MgSn2ZnTe4 (C2/m)

MgSn2ZnTe4 was built from CdSn2ZnTe4 (C2/m; itself made from CdSnTe2 by substitution) by replacing Cd by Mg.

We optimised the atoms and lattice with plane-wave r2SCAN in our DFT code, keeping the symmetry. For comparison we relaxed it with PBEsol (our DFT code) and the machine-learned potential PET-MAD-S 1.6.

Computing times, on virtual CPUs of a shared AMD EPYC server
Method | k-points | One run
r2SCAN (our DFT code) | 10×10×6 | 2.2 min on 2 CPUs
PBEsol (our DFT code) | 10×10×6 | 3.3 min on 1 CPU
r2SCAN+SOC (our DFT code) | 10×10×6 | 2.5 min on 8 CPUs
HSE06 (our DFT code) | 8×8×5 | 1.9 min on 12 CPUs
HSE06 (VASP) | 8×8×6 | not given
PET-MAD-S 1.6 | n/a | under 1 s on 1 CPU
One run is the wall time to compute the 8-atom cell from scratch, at fixed geometry with those k-points, plus any analysis of its bands, orbitals and charges, which differs between methods. HSE06 (VASP) takes its exact exchange from every second k-point along each axis.

The density of states is a broadened average over interpolated bands, and can be 20% or more from the value at the Fermi level itself.

The crystal is monoclinic (C2/m). Its primitive cell in extended XYZ format, in Å:
8
Lattice="7.189 -2.1518 0.0685 7.189 2.1518 0.0685 -1.3138 0 7.3929" pbc="T T T"
Zn 6.532 0 3.765
Mg 0 0 0
Sn 2.674 0 5.592
Sn 10.391 0 1.938
Te 12 0 4.739
Te 7.732 0 6.522
Te 5.332 0 1.008
Te 1.064 0 2.791

At 0 K, r2SCAN finds it unstable, with imaginary vibration at the zone centre (down to 48i cm⁻¹), though PBEsol finds no imaginary vibration at the zone centre.

Property | r2SCAN | PBEsol | PET-MAD-S 1.6
Formation energy (eV/atom) | −0.403 | −0.365 | −0.428
Volume per atom (Å³) | 28.64 | 27.60 | 28.49
Bulk modulus (GPa) | n/a | n/a | 44
Density of states at E_F (states/eV per atom) | 0.15 | 0.23 | n/a
Highest phonon at Γ (cm⁻¹) | 188 | 198 | 191

It has no band gap in r2SCAN. It has none in HSE06 either.